Relaxed structures: Cs2Pt3S2Se2

Films of Cs2Pt3S2Se2 with (110) faces were cut to different thicknesses. Each has the bulk's composition, and bare surfaces. Indices refer to the conventional cell of the ordered crystal (Fmm2). The in-plane lattice was held at the bulk's, and all atoms relaxed.

The (110) surface of Cs2Pt3S2Se2 (Fmm2), 5.6 Å film, relaxed in PBEsol:
18
Lattice="13.7053 0 0 0 6.4298 0 0 0 17.694" pbc="T T F"
Pt 13.41 2.346 6.02
Cs 3.873 5.546 6.834
Cs 10.221 5.574 6.973
Se 1.434 2.345 7.613
S 12.214 2.347 7.858
S 5.355 2.359 8.067
Se 8.458 2.358 8.161
Pt 13.632 0.749 8.796
Pt 13.634 3.944 8.795
Pt 6.779 0.741 8.898
Pt 6.781 3.975 8.899
Se 1.606 5.562 9.533
S 12.207 5.561 9.627
S 5.361 5.573 9.836
Se 8.287 5.574 10.081
Cs 3.368 2.345 10.721
Cs 10.726 2.373 10.86
Pt 6.558 5.574 11.674

The (110) surface of Cs2Pt3S2Se2 (Fmm2), 8.4 Å film, relaxed in PBEsol:
27
Lattice="13.7053 0 0 0 6.4298 0 0 0 20.5007" pbc="T T F"
Se 8.353 3.177 6.611
S 5.308 3.166 6.905
Cs 11.575 4.788 7.331
Pt 6.788 1.483 7.379
Cs 2.418 4.882 7.388
Pt 6.776 4.869 7.356
Pt 13.552 1.573 7.704
S 5.367 6.392 8.445
Se 8.445 6.381 8.351
Se 1.604 1.529 9.317
S 12.11 1.521 9.397
Cs 4.889 3.137 10.25
Cs 8.912 3.137 10.25
Pt 13.584 3.137 10.25
Pt 6.859 6.351 10.25
Pt 13.597 6.351 10.25
S 12.11 4.752 11.104
Se 1.604 4.744 11.184
S 5.367 6.311 12.056
Se 8.445 6.322 12.149
Pt 13.552 4.7 12.796
Cs 2.418 1.391 13.113
Pt 6.776 1.404 13.144
Pt 6.788 4.79 13.121
Cs 11.575 1.485 13.17
S 5.308 3.107 13.596
Se 8.353 3.096 13.89

The (110) surface of Cs2Pt3S2Se2 (Fmm2), 11.2 Å film, relaxed in PBEsol:
36
Lattice="13.7053 0 0 0 6.4298 0 0 0 23.3075" pbc="T T F"
Se 8.288 3.108 6.835
S 5.261 3.086 7.241
Cs 11.487 4.867 7.228
Cs 2.556 4.984 7.234
Pt 13.415 1.658 7.312
Pt 6.735 4.799 7.638
Pt 6.756 1.408 7.666
Se 8.414 6.306 8.645
Se 1.553 1.63 8.842
S 5.365 6.323 8.789
S 12.155 1.619 9.152
Pt 13.676 0.023 9.935
Pt 13.679 3.212 9.952
Cs 8.927 3.11 10.392
Cs 4.857 3.087 10.548
Pt 6.874 6.273 10.571
Se 1.617 4.838 10.832
S 12.288 4.831 10.891
S 5.435 6.225 12.416
Se 8.47 6.218 12.475
Pt 0.022 4.783 12.736
Cs 11.71 1.539 12.76
Cs 2.074 1.517 12.915
Pt 6.826 1.415 13.355
Pt 6.823 4.603 13.373
S 5.302 3.007 14.155
Se 8.406 2.996 14.466
S 12.218 4.733 14.519
Se 1.561 4.75 14.663
Pt 13.608 3.219 15.642
Pt 13.588 6.257 15.67
Pt 6.563 2.968 15.995
S 12.114 1.54 16.067
Cs 9.409 6.072 16.073
Cs 4.634 6.189 16.079
Se 1.436 1.519 16.472
